Computed properties of Nb2W2VC5 (P3m1)

Nb2W2VC5 was built from Nb2W2MoC5 (P3m1; itself made from WC by substitution) by replacing Mo by V.

r2SCAN: meta-GGA DFT (our DFT code), gave the structure
PBEsol: plane-wave DFT (our DFT code), relaxed for itself

Computing times, on virtual CPUs of a shared AMD EPYC server
Method | k-points | One run
r2SCAN (our DFT code) | 13×13×2 | 58 s on 1 CPU
PBEsol (our DFT code) | 13×13×2 | 35 s on 1 CPU
rSCAN (VASP) | 13×13×2 | not given
OFR2 (VASP) | 13×13×2 | not given
HSE06 (our DFT code) | 12×12×2 | 57 s on 4 CPUs
PBEsol+DMFT (w2dynamics) | 16×16×4 | not given
One run is the wall time to compute the 10-atom cell from scratch, at fixed geometry with those k-points, plus any analysis of its bands, orbitals and charges, which differs between methods. DMFT's k-points and times are for primitive cells, which can have fewer atoms, and one run covers its bands and all the iterations of its loop.

The formation energy's elemental references include diamond-cubic C. The resistivity is only the part that phonons cause in a perfect, ordered crystal, by the Boltzmann equation with harmonic phonons and no thermal expansion. In tests, half of 74 compounds measured 1.1 to 2 times r2SCAN's value, or 1.2 to 2.1 times PBEsol's, in part from their defects. A quarter measured more, carbides often several times as much, and a few about a third less than was computed. Spin-orbit coupling is left out, and can matter with W: in tests with Ta, W, Re, Ir and Pt, leaving it out put the resistivity 4 to 36% low. With a mean free path under about 3 nm a real metal's resistivity begins to saturate. That is left out, and may be why PBEsol puts titanium's and vanadium's about 25% high. Vanadium's is 60% high in r2SCAN, which makes its coupling too strong. The mean over directions is the inverse of the mean conductivity, and is near a polycrystal's value.

{"space_group": "P3m1 (No. 156)", "abc_angstrom": [2.956, 2.956, 14.056], "angles": [90, 90, 120], "sites": [["C", "1a", 0, 0, 0.1015], ["C", "1a", 0, 0, 0.2873], ["C", "1a", 0, 0, 0.4973], ["C", "1a", 0, 0, 0.7078], ["C", "1a", 0, 0, 0.9045], ["Nb", "1b", 0.3333, 0.6667, 0.3942], ["Nb", "1b", 0.3333, 0.6667, 0.5992], ["V", "1b", 0.3333, 0.6667, 0.1995], ["W", "1b", 0.3333, 0.6667, 0.005], ["W", "1b", 0.3333, 0.6667, 0.8036]]}

At 0 K, r2SCAN finds no imaginary vibration in a supercell of 500 atoms.

Property | r2SCAN | PBEsol
Formation energy (eV/atom) | −0.211 | −0.193
Volume per atom (Å³) | 10.64 | 10.45
Resistivity from phonons at 300 K (mean over directions), in μΩ cm | 77.8 | 53.3
Bulk modulus (GPa) | n/a | 331

It has no band gap in r2SCAN, and the states at the Fermi level are mainly Nb d and V d. It has none in HSE06 either. Dynamical mean-field theory (PBEsol+DMFT in w2dynamics; U = 3 eV and J = 0.48 eV on Nb d; U = 4.9 eV and J = 0.64 eV on V d) describes the paramagnet at 600 K. Such results depend on U and J. The paramagnet is a Fermi liquid. It has a mass enhancement of 1.1 and no large unscreened d moment.